Relaxed structures: NbRu2Cu

In NbRu2Cu, one Ru atom in 16 was replaced by Fe, Ag or Au. All runs used one cell of 32 atoms, in which the atoms and the lattice relaxed.

NbRu2Cu (P4/mmm), relaxed in HSE06:
{"group": "P4/mmm", "cell": {"a": 3.956, "c": 3.538}, "sites": [["Cu", "1c", 0.5, 0.5, 0], ["Nb", "1a", 0, 0, 0], ["Ru", "2e", 0, 0.5, 0.5]]}

Fe substituting for Ru in NbRu2Cu (P4/mmm), 1 in 16, spin-polarized, relaxed in r2SCAN (doubtful: the cells may be in different spin or electronic states, so their differences needn't come from the stated change):
{"group": "Immm", "cell": {"a": 7.857, "b": 7.915, "c": 14.408}, "sites": [["Cu", "8m", 0.2481, 0, 0.125], ["Cu", "8m", 0.2494, 0, 0.3747], ["Fe", "2a", 0, 0, 0], ["Nb", "8l", 0, 0.2504, 0.3752], ["Nb", "8l", 0, 0.2533, 0.126], ["Ru", "2b", 0, 0.5, 0.5], ["Ru", "2c", 0, 0, 0.5], ["Ru", "2d", 0, 0.5, 0], ["Ru", "4i", 0, 0, 0.249], ["Ru", "4j", 0, 0.5, 0.2502], ["Ru", "8k", 0.25, 0.25, 0.25], ["Ru", "8n", 0.247, 0.2483, 0]]}

Fe substituting for Ru in NbRu2Cu (P4/mmm), 1 in 16, spin-polarized, relaxed in PBEsol:
{"group": "Immm", "cell": {"a": 7.779, "b": 7.795, "c": 14.464}, "sites": [["Cu", "8m", 0.2493, 0.5, 0.1252], ["Cu", "8m", 0.2496, 0.5, 0.3752], ["Fe", "2d", 0, 0.5, 0], ["Nb", "8l", 0, 0.2495, 0.3752], ["Nb", "8l", 0, 0.2505, 0.1247], ["Ru", "2a", 0, 0, 0], ["Ru", "2b", 0, 0.5, 0.5], ["Ru", "2c", 0, 0, 0.5], ["Ru", "4i", 0, 0, 0.249], ["Ru", "4j", 0, 0.5, 0.2497], ["Ru", "8k", 0.25, 0.25, 0.25], ["Ru", "8n", 0.2466, 0.2532, 0]]}

Ag substituting for Ru in NbRu2Cu (P4/mmm), 1 in 16, relaxed in r2SCAN:
{"group": "Immm", "cell": {"a": 7.849, "b": 7.945, "c": 14.466}, "sites": [["Ag", "2d", 0, 0.5, 0], ["Cu", "8m", 0.2477, 0.5, 0.374], ["Cu", "8m", 0.2477, 0, 0.3742], ["Nb", "8l", 0, 0.2408, 0.1286], ["Nb", "8l", 0, 0.2506, 0.375], ["Ru", "2a", 0, 0, 0], ["Ru", "2b", 0, 0.5, 0.5], ["Ru", "2c", 0, 0, 0.5], ["Ru", "4i", 0, 0, 0.2499], ["Ru", "4j", 0, 0.5, 0.2473], ["Ru", "8k", 0.25, 0.25, 0.25], ["Ru", "8n", 0.2476, 0.2536, 0.5]]}

Ag substituting for Ru in NbRu2Cu (P4/mmm), 1 in 16, relaxed in PBEsol:
{"group": "Immm", "cell": {"a": 7.775, "b": 7.869, "c": 14.506}, "sites": [["Ag", "2d", 0, 0.5, 0], ["Cu", "8m", 0.2478, 0.5, 0.374], ["Cu", "8m", 0.248, 0, 0.3743], ["Nb", "8l", 0, 0.2411, 0.1284], ["Nb", "8l", 0, 0.2505, 0.3749], ["Ru", "2a", 0, 0, 0], ["Ru", "2b", 0, 0.5, 0.5], ["Ru", "2c", 0, 0, 0.5], ["Ru", "4i", 0, 0, 0.25], ["Ru", "4j", 0, 0.5, 0.2474], ["Ru", "8k", 0.25, 0.25, 0.25], ["Ru", "8n", 0.2475, 0.2537, 0.5]]}

Au substituting for Ru in NbRu2Cu (P4/mmm), 1 in 16, relaxed in r2SCAN:
{"group": "Immm", "cell": {"a": 7.857, "b": 7.939, "c": 14.475}, "sites": [["Au", "2d", 0, 0.5, 0], ["Cu", "8m", 0.2475, 0, 0.3741], ["Cu", "8m", 0.2482, 0.5, 0.3741], ["Nb", "8l", 0, 0.2412, 0.1287], ["Nb", "8l", 0, 0.2511, 0.3752], ["Ru", "2a", 0, 0, 0], ["Ru", "2b", 0, 0.5, 0.5], ["Ru", "2c", 0, 0, 0.5], ["Ru", "4i", 0, 0, 0.2503], ["Ru", "4j", 0, 0.5, 0.2481], ["Ru", "8k", 0.25, 0.25, 0.25], ["Ru", "8n", 0.2476, 0.2533, 0.5]]}

Au substituting for Ru in NbRu2Cu (P4/mmm), 1 in 16, relaxed in PBEsol:
{"group": "Immm", "cell": {"a": 7.783, "b": 7.866, "c": 14.513}, "sites": [["Au", "2a", 0, 0, 0], ["Cu", "8m", 0.2478, 0.5, 0.3741], ["Cu", "8m", 0.2482, 0, 0.3742], ["Nb", "8l", 0, 0.2492, 0.3751], ["Nb", "8l", 0, 0.2586, 0.1286], ["Ru", "2b", 0, 0.5, 0.5], ["Ru", "2c", 0, 0, 0.5], ["Ru", "2d", 0, 0.5, 0], ["Ru", "4i", 0, 0, 0.2481], ["Ru", "4j", 0, 0.5, 0.2503], ["Ru", "8k", 0.25, 0.25, 0.25], ["Ru", "8n", 0.2475, 0.2464, 0.5]]}

Au substituting for Ru in NbRu2Cu (P4/mmm), 1 in 16, relaxed in HSE06:
{"group": "Immm", "cell": {"a": 7.875, "b": 7.957, "c": 14.263}, "sites": [["Au", "2a", 0, 0, 0], ["Cu", "8m", 0.2469, 0.5, 0.3739], ["Cu", "8m", 0.2479, 0, 0.3743], ["Nb", "8l", 0, 0.249, 0.3751], ["Nb", "8l", 0, 0.259, 0.1291], ["Ru", "2b", 0, 0.5, 0.5], ["Ru", "2c", 0, 0, 0.5], ["Ru", "2d", 0, 0.5, 0], ["Ru", "4i", 0, 0, 0.2481], ["Ru", "4j", 0, 0.5, 0.2497], ["Ru", "8k", 0.25, 0.25, 0.25], ["Ru", "8n", 0.2472, 0.2472, 0.5]]}
